Relaxed structures: TaN

Films of TaN with (10-10) faces were cut to different thicknesses. Each has the bulk's composition, and bare surfaces. The in-plane lattice was held at the bulk's, and all atoms relaxed.

The (10-10) surface of TaN (P63/mmc), 5.1 Å film, relaxed in PBE (GPAW):
8
Lattice="2.9184 0 0 0 5.9134 0 0 0 17.2123" pbc="T T F"
N 0 4.435 6.696
Ta 1.459 3.045 7.378
Ta 1.459 5.825 7.378
N 0 1.478 8.146
N 1.459 4.435 9.066
Ta 0 0.088 9.834
Ta 0 2.868 9.834
N 1.459 1.478 10.517

The (10-10) surface of TaN (P63/mmc), 5.1 Å film, relaxed in LDA (SIESTA):
8
Lattice="2.8729 0 0 0 5.8197 0 0 0 17.2123" pbc="T T F"
N 0 4.365 6.726
Ta 1.436 2.993 7.396
Ta 1.436 5.737 7.396
N 0 1.455 8.159
N 1.436 4.365 9.053
Ta 0 0.083 9.816
Ta 0 2.827 9.816
N 1.436 1.455 10.486

The (10-10) surface of TaN (P63/mmc), 7.6 Å film, relaxed in PBE (GPAW):
12
Lattice="2.9184 0 0 0 5.9134 0 0 0 19.7398" pbc="T T F"
N 0 4.435 6.721
Ta 1.459 3.031 7.354
Ta 1.459 5.839 7.354
N 0 1.478 8.155
N 1.459 4.435 9.018
Ta 0 0 9.87
Ta 0 2.957 9.87
N 1.459 1.478 10.722
N 0 4.435 11.585
Ta 1.459 0.074 12.386
Ta 1.459 2.883 12.386
N 0 1.478 13.019

The (10-10) surface of TaN (P63/mmc), 7.6 Å film, relaxed in LDA (SIESTA):
12
Lattice="2.8729 0 0 0 5.8197 0 0 0 19.7398" pbc="T T F"
N 0 4.365 6.767
Ta 1.436 2.981 7.396
Ta 1.436 5.749 7.396
N 0 1.455 8.183
N 1.436 4.365 9.027
Ta 0 0 9.87
Ta 0 2.91 9.87
N 1.436 1.455 10.713
N 0 4.365 11.556
Ta 1.436 0.071 12.343
Ta 1.436 2.839 12.343
N 0 1.455 12.973

The (10-10) surface of TaN (P63/mmc), 10.1 Å film, relaxed in PBE (GPAW):
16
Lattice="2.9184 0 0 0 5.9134 0 0 0 22.2672" pbc="T T F"
N 0 4.435 6.654
N 0 1.478 6.85
Ta 1.459 3.003 7.268
Ta 1.459 5.868 7.268
N 1.459 4.435 9.009
Ta 0 2.987 9.849
Ta 0 5.883 9.849
N 1.459 1.478 10.755
N 0 4.435 11.512
Ta 1.459 0.031 12.418
Ta 1.459 2.926 12.418
N 0 1.478 13.258
Ta 0 0.046 14.999
Ta 0 2.911 14.999
N 1.459 4.435 15.417
N 1.459 1.478 15.613

The (10-10) surface of TaN (P63/mmc), 10.1 Å film, relaxed in LDA (SIESTA):
16
Lattice="2.8729 0 0 0 5.8197 0 0 0 22.2672" pbc="T T F"
N 0 4.365 6.73
N 0 1.455 6.957
Ta 1.436 2.958 7.339
Ta 1.436 5.772 7.339
N 1.436 4.365 9.041
Ta 0 2.936 9.872
Ta 0 5.793 9.872
N 1.436 1.455 10.764
N 0 4.365 11.503
Ta 1.436 0.027 12.395
Ta 1.436 2.883 12.395
N 0 1.455 13.226
Ta 0 0.048 14.928
Ta 0 2.862 14.928
N 1.436 4.365 15.31
N 1.436 1.455 15.537
